Relaxed structures: Na2Hg2TeSe

In Na2Hg2TeSe, every Na atom was replaced by Li or Rb. Each began in the structure of Na2Hg2TeSe, and the atoms and the lattice relaxed within its symmetry.

Na2Hg2TeSe (C2/m), relaxed in optPBE-vdW (VASP):
{"group": "C2/m", "cell": {"a": 19.075, "b": 5.58, "c": 7.854, "beta": 113.12}, "sites": [["Hg", "4i", 0.0487, 0.5, 0.1782], ["Hg", "4i", 0.0541, 0, 0.6726], ["Na", "4i", 0.1757, 0, 0.4009], ["Na", "4i", 0.1893, 0.5, 0.9819], ["Se", "4i", 0.1525, 0, 0.0124], ["Te", "4i", 0.1496, 0.5, 0.5404]]}

Na2Hg2TeSe (C2/m), relaxed in r2SCAN+SOC (our DFT code):
{"group": "C2/m", "cell": {"a": 18.686, "b": 5.581, "c": 7.692, "beta": 112.44}, "sites": [["Hg", "4i", 0.0469, 0.5, 0.1756], ["Hg", "4i", 0.0527, 0, 0.6699], ["Na", "4i", 0.1745, 0, 0.3949], ["Na", "4i", 0.1875, 0.5, 0.9768], ["Se", "4i", 0.1499, 0, 0.0029], ["Te", "4i", 0.1468, 0.5, 0.5321]]}

Na2Hg2TeSe (C2/m), relaxed in HSE06 (VASP) (doubtful: it relaxed to a cell whose proportions differ from the given one's by over 8%):
{"group": "C2/m", "cell": {"a": 19.654, "b": 5.5, "c": 7.951, "beta": 111.35}, "sites": [["Hg", "4i", 0.0509, 0.5, 0.9293], ["Hg", "4i", 0.0564, 0, 0.4475], ["Na", "4i", 0.1809, 0, 0.9765], ["Na", "4i", 0.1917, 0.5, 0.4188], ["Se", "4i", 0.1547, 0, 0.3135], ["Te", "4i", 0.1512, 0.5, 0.7774]]}

Li2Hg2TeSe (C2/m), relaxed in PBEsol (our DFT code):
{"group": "C2/m", "cell": {"a": 18.706, "b": 4.731, "c": 7.373, "beta": 112.75}, "sites": [["Hg", "4i", 0.0559, 0.5, 0.174], ["Hg", "4i", 0.0591, 0, 0.6697], ["Li", "4i", 0.1865, 0, 0.3954], ["Li", "4i", 0.2003, 0.5, 0.9815], ["Se", "4i", 0.1595, 0, 0.0256], ["Te", "4i", 0.1579, 0.5, 0.5506]]}

Li2Hg2TeSe (C2/m), relaxed in optPBE-vdW (VASP):
{"group": "C2/m", "cell": {"a": 19.51, "b": 4.726, "c": 7.66, "beta": 111.24}, "sites": [["Hg", "4i", 0.056, 0.5, 0.9387], ["Hg", "4i", 0.0595, 0, 0.4492], ["Li", "4i", 0.1892, 0, 0.9896], ["Li", "4i", 0.1999, 0.5, 0.4354], ["Se", "4i", 0.1633, 0, 0.3035], ["Te", "4i", 0.1607, 0.5, 0.7775]]}

Li2Hg2TeSe (C2/m), relaxed in r2SCAN+SOC (our DFT code):
{"group": "C2/m", "cell": {"a": 19.237, "b": 4.722, "c": 7.531, "beta": 111.67}, "sites": [["Hg", "4i", 0.0544, 0.5, 0.9376], ["Hg", "4i", 0.058, 0, 0.4487], ["Li", "4i", 0.1886, 0, 0.9946], ["Li", "4i", 0.1987, 0.5, 0.4391], ["Se", "4i", 0.1601, 0, 0.3067], ["Te", "4i", 0.1578, 0.5, 0.7796]]}

Li2Hg2TeSe (C2/m), relaxed in HSE06 (VASP):
{"group": "C2/m", "cell": {"a": 19.479, "b": 4.699, "c": 7.56, "beta": 110.28}, "sites": [["Hg", "4i", 0.0574, 0.5, 0.9472], ["Hg", "4i", 0.0616, 0, 0.4618], ["Li", "4i", 0.1908, 0, 0.0013], ["Li", "4i", 0.2012, 0.5, 0.4425], ["Se", "4i", 0.1625, 0, 0.3138], ["Te", "4i", 0.1598, 0.5, 0.7858]]}

Rb2Hg2TeSe (C2/m), relaxed in PBEsol (our DFT code):
{"group": "C2/m", "cell": {"a": 18.909, "b": 6.68, "c": 8.706, "beta": 114.26}, "sites": [["Hg", "4i", 0.0447, 0.5, 0.9181], ["Hg", "4i", 0.0508, 0, 0.4348], ["Rb", "4i", 0.1547, 0, 0.9336], ["Rb", "4i", 0.1717, 0.5, 0.3913], ["Se", "4i", 0.1432, 0, 0.3028], ["Te", "4i", 0.1402, 0.5, 0.7684]]}

Rb2Hg2TeSe (C2/m), relaxed in optPBE-vdW (VASP):
{"group": "C2/m", "cell": {"a": 19.4, "b": 6.829, "c": 8.675, "beta": 113.92}, "sites": [["Hg", "4i", 0.0447, 0.5, 0.9137], ["Hg", "4i", 0.0509, 0, 0.4318], ["Rb", "4i", 0.155, 0, 0.9227], ["Rb", "4i", 0.175, 0.5, 0.3786], ["Se", "4i", 0.145, 0, 0.2999], ["Te", "4i", 0.1438, 0.5, 0.7675]]}

Rb2Hg2TeSe (C2/m), relaxed in r2SCAN+SOC (our DFT code):
{"group": "C2/m", "cell": {"a": 19.247, "b": 6.825, "c": 8.74, "beta": 114.56}, "sites": [["Hg", "4i", 0.0449, 0.5, 0.9214], ["Hg", "4i", 0.0501, 0, 0.4361], ["Rb", "4i", 0.1521, 0, 0.9342], ["Rb", "4i", 0.1696, 0.5, 0.3936], ["Se", "4i", 0.1423, 0, 0.3094], ["Te", "4i", 0.1408, 0.5, 0.7783]]}
